Relaxed structures: In3AlNAs3

In In3AlNAs3, every Al atom was replaced by B or Ga. Each began in the structure of In3AlNAs3, and the atoms and the lattice relaxed within its symmetry.

In3AlNAs3 (R3m), unstable to distortion according to a learned potential, relaxed in r2SCAN (VASP):
{"group": "R3m", "cell": {"a": 4.037, "c": 40.327}, "sites": [["Al", "3a", 0, 0, 0.5698], ["As", "3a", 0, 0, 0.5097], ["As", "3a", 0, 0, 0.7523], ["As", "3a", 0, 0, 0.9945], ["In", "3a", 0, 0, 0.0591], ["In", "3a", 0, 0, 0.3008], ["In", "3a", 0, 0, 0.817], ["N", "3a", 0, 0, 0.2468]]}

In3AlNAs3 (R3m), unstable to distortion according to a learned potential, relaxed in PBEsol (VASP):
{"group": "R3m", "cell": {"a": 4.016, "c": 40.346}, "sites": [["Al", "3a", 0, 0, 0.5704], ["As", "3a", 0, 0, 0.5099], ["As", "3a", 0, 0, 0.7524], ["As", "3a", 0, 0, 0.9945], ["In", "3a", 0, 0, 0.0588], ["In", "3a", 0, 0, 0.3004], ["In", "3a", 0, 0, 0.8169], ["N", "3a", 0, 0, 0.2467]]}

In3BNAs3 (R3m), unstable to distortion according to a learned potential, relaxed in PBEsol (VASP):
{"group": "R3m", "cell": {"a": 4.014, "c": 38.832}, "sites": [["As", "3a", 0, 0, 0.5154], ["As", "3a", 0, 0, 0.7546], ["As", "3a", 0, 0, 0.9932], ["B", "3a", 0, 0, 0.5669], ["In", "3a", 0, 0, 0.0595], ["In", "3a", 0, 0, 0.2967], ["In", "3a", 0, 0, 0.8214], ["N", "3a", 0, 0, 0.2424]]}

In3GaNAs3 (R3m), unstable to distortion according to a learned potential, relaxed in r2SCAN (VASP):
{"group": "R3m", "cell": {"a": 4.078, "c": 40.253}, "sites": [["As", "3a", 0, 0, 0.509], ["As", "3a", 0, 0, 0.752], ["As", "3a", 0, 0, 0.9946], ["Ga", "3a", 0, 0, 0.5696], ["In", "3a", 0, 0, 0.0592], ["In", "3a", 0, 0, 0.301], ["In", "3a", 0, 0, 0.8171], ["N", "3a", 0, 0, 0.2476]]}

In3GaNAs3 (R3m), unstable to distortion according to a learned potential, relaxed in PBEsol (VASP):
{"group": "R3m", "cell": {"a": 4.055, "c": 40.273}, "sites": [["As", "3a", 0, 0, 0.0054], ["As", "3a", 0, 0, 0.2479], ["As", "3a", 0, 0, 0.4908], ["Ga", "3a", 0, 0, 0.4299], ["In", "3a", 0, 0, 0.183], ["In", "3a", 0, 0, 0.6993], ["In", "3a", 0, 0, 0.941], ["N", "3a", 0, 0, 0.7526]]}
